Relaxed structures: VRu

In VRu, one V atom in 16 was replaced by Mn, Mo or W. All runs used one cell of 32 atoms, in which the atoms and the lattice relaxed.

Mn substituting for V in VRu (Pm-3m), 1 in 16, spin-polarized, relaxed in PBEsol:
{"group": "Fm-3m", "cell": {"a": 11.882}, "sites": [["Mn", "4a", 0, 0, 0], ["Ru", "32f", 0.122, 0.122, 0.378], ["Ru", "32f", 0.1273, 0.1273, 0.1273], ["V", "4b", 0, 0, 0.5], ["V", "8c", 0.25, 0.25, 0.25], ["V", "24d", 0, 0.25, 0.25], ["V", "24e", 0, 0, 0.2428]]}

Mn substituting for V in VRu (Pm-3m), 1 in 16, spin-polarized, relaxed in r2SCAN+rVV10 (doubtful: the cells may be in different spin or electronic states, so their differences needn't come from the stated change):
{"group": "Fm-3m", "cell": {"a": 11.951}, "sites": [["Mn", "4a", 0, 0, 0], ["Ru", "32f", 0.123, 0.123, 0.377], ["Ru", "32f", 0.1269, 0.1269, 0.1269], ["V", "4b", 0, 0, 0.5], ["V", "8c", 0.25, 0.25, 0.25], ["V", "24d", 0, 0.25, 0.25], ["V", "24e", 0, 0, 0.2458]]}

Mo substituting for V in VRu (Pm-3m), 1 in 16, relaxed in r2SCAN:
{"group": "Fm-3m", "cell": {"a": 11.987}, "sites": [["Mo", "4a", 0, 0, 0], ["Ru", "32f", 0.1224, 0.1224, 0.3776], ["Ru", "32f", 0.1325, 0.1325, 0.1325], ["V", "4b", 0, 0, 0.5], ["V", "8c", 0.25, 0.25, 0.25], ["V", "24d", 0, 0.25, 0.25], ["V", "24e", 0, 0, 0.2378]]}

Mo substituting for V in VRu (Pm-3m), 1 in 16, relaxed in PBEsol:
{"group": "Fm-3m", "cell": {"a": 11.919}, "sites": [["Mo", "4a", 0, 0, 0], ["Ru", "32f", 0.1221, 0.1221, 0.3779], ["Ru", "32f", 0.1316, 0.1316, 0.1316], ["V", "4b", 0, 0, 0.5], ["V", "8c", 0.25, 0.25, 0.25], ["V", "24d", 0, 0.25, 0.25], ["V", "24e", 0, 0, 0.2391]]}

Mo substituting for V in VRu (Pm-3m), 1 in 16, relaxed in r2SCAN+rVV10:
{"group": "Fm-3m", "cell": {"a": 11.956}, "sites": [["Mo", "4a", 0, 0, 0], ["Ru", "32f", 0.1224, 0.1224, 0.3776], ["Ru", "32f", 0.1324, 0.1324, 0.1324], ["V", "4b", 0, 0, 0.5], ["V", "8c", 0.25, 0.25, 0.25], ["V", "24d", 0, 0.25, 0.25], ["V", "24e", 0, 0, 0.2379]]}

W substituting for V in VRu (Pm-3m), 1 in 16, relaxed in r2SCAN:
{"group": "Fm-3m", "cell": {"a": 11.986}, "sites": [["Ru", "32f", 0.1226, 0.1226, 0.3774], ["Ru", "32f", 0.1315, 0.1315, 0.1315], ["V", "4b", 0, 0, 0.5], ["V", "8c", 0.25, 0.25, 0.25], ["V", "24d", 0, 0.25, 0.25], ["V", "24e", 0, 0, 0.2394], ["W", "4a", 0, 0, 0]]}

W substituting for V in VRu (Pm-3m), 1 in 16, relaxed in PBEsol:
{"group": "Fm-3m", "cell": {"a": 11.92}, "sites": [["Ru", "32f", 0.1223, 0.1223, 0.3777], ["Ru", "32f", 0.131, 0.131, 0.131], ["V", "4b", 0, 0, 0.5], ["V", "8c", 0.25, 0.25, 0.25], ["V", "24d", 0, 0.25, 0.25], ["V", "24e", 0, 0, 0.2405], ["W", "4a", 0, 0, 0]]}

W substituting for V in VRu (Pm-3m), 1 in 16, relaxed in r2SCAN+rVV10:
{"group": "Fm-3m", "cell": {"a": 11.955}, "sites": [["Ru", "32f", 0.1226, 0.1226, 0.3774], ["Ru", "32f", 0.1316, 0.1316, 0.1316], ["V", "4b", 0, 0, 0.5], ["V", "8c", 0.25, 0.25, 0.25], ["V", "24d", 0, 0.25, 0.25], ["V", "24e", 0, 0, 0.2394], ["W", "4a", 0, 0, 0]]}
